Relaxed structures: NbVFe2

Films of NbVFe2 with (110) faces were cut to different thicknesses. Each has the bulk's composition, and bare surfaces. Indices refer to the conventional cell of the ordered crystal (P4/mmm). The in-plane lattice was held at the bulk's, and all atoms relaxed.

The (110) surface of NbVFe2 (P4/mmm), 3.9 Å film, spin-polarized, relaxed in PBEsol (doubtful):
8
Lattice="6.4016 0 0 0 3.9469 0 0 0 14.9734" pbc="T T F"
Nb 0 1.973 6.387
V 3.201 1.973 6.475
Fe 1.734 0 6.723
Fe 4.668 0 6.723
Fe 1.734 1.973 8.25
Fe 4.668 1.973 8.25
V 3.201 0 8.499
Nb 0 0 8.586

The (110) surface of NbVFe2 (P4/mmm), 5.9 Å film, spin-polarized, relaxed in PBEsol (doubtful):
12
Lattice="6.4016 0 0 0 3.9469 0 0 0 16.9468" pbc="T T F"
Nb 0 1.973 6.408
V 3.201 1.973 6.438
Fe 1.775 0 6.618
Fe 4.626 0 6.618
Nb 0 0 8.473
V 3.201 0 8.473
Fe 1.849 1.973 8.473
Fe 4.552 1.973 8.473
Fe 1.775 0 10.329
Fe 4.626 0 10.329
Nb 0 1.973 10.539
V 3.201 1.973 10.508

The (110) surface of NbVFe2 (P4/mmm), 7.9 Å film, spin-polarized, relaxed in PBEsol (doubtful):
16
Lattice="6.4016 0 0 0 3.9469 0 0 0 18.9202" pbc="T T F"
V 3.201 1.973 6.423
Nb 0 1.973 6.488
Fe 1.797 0 6.61
Fe 4.604 0 6.61
V 3.201 0 8.45
Fe 1.86 1.973 8.447
Fe 4.542 1.973 8.447
Nb 0 0 8.518
Nb 0 1.973 10.402
Fe 1.86 0 10.473
Fe 4.542 0 10.473
V 3.201 1.973 10.471
Fe 1.797 1.973 12.31
Fe 4.604 1.973 12.31
Nb 0 0 12.432
V 3.201 0 12.498
